Relaxed structures: CaTlSbBr2Cl4

In CaTlSbBr2Cl4, every Cl atom was replaced by F or I. Each began in the structure of CaTlSbBr2Cl4, and the atoms and the lattice relaxed within its symmetry.

CaTlSbBr2F4 (C2), unstable to distortion according to a learned potential, relaxed in PBEsol:
{"group": "C2", "cell": {"a": 6.394, "b": 10.996, "c": 6.252, "beta": 97.67}, "sites": [["Br", "4c", 0.2217, 0.8129, 0.8166], ["Ca", "2b", 0, 0.6446, 0.5], ["F", "4c", 0.1597, 0.4862, 0.6706], ["F", "4c", 0.2106, 0.1875, 0.6514], ["Sb", "2b", 0, 0.3276, 0.5], ["Tl", "2a", 0, 0.0546, 0]]}

CaTlSbI4Br2 (C2), relaxed in PBEsol:
{"group": "C2", "cell": {"a": 7.618, "b": 13.132, "c": 7.298, "beta": 91.13}, "sites": [["Br", "4c", 0.1879, 0.1779, 0.2879], ["Ca", "2b", 0, 0.3229, 0.5], ["I", "4c", 0.1329, 0.4999, 0.2575], ["I", "4c", 0.1688, 0.8177, 0.2466], ["Sb", "2b", 0, 0.6666, 0.5], ["Tl", "2a", 0, 0.0195, 0]]}
